Relaxed structures: HfSSe

In HfSSe at 2 GPa, every Hf atom was replaced by Ti or Zr. Each began in the structure of HfSSe, and the atoms and the lattice relaxed at 2 GPa within its symmetry.

TiSSe (P-3m1), at 2 GPa, relaxed in rev-vdW-DF2 (VASP):
{"group": "P-3m1", "cell": {"a": 3.413, "c": 11.346}, "sites": [["S", "2d", "1/3", "2/3", 0.6243], ["Se", "2d", "1/3", "2/3", 0.1396], ["Ti", "1a", 0, 0, 0], ["Ti", "1b", 0, 0, 0.5]]}

ZrSSe (P-3m1), at 2 GPa, relaxed in rev-vdW-DF2 (VASP):
{"group": "P-3m1", "cell": {"a": 3.668, "c": 11.602}, "sites": [["S", "2d", "1/3", "2/3", 0.6248], ["Se", "2d", "1/3", "2/3", 0.1403], ["Zr", "1a", 0, 0, 0], ["Zr", "1b", 0, 0, 0.5]]}
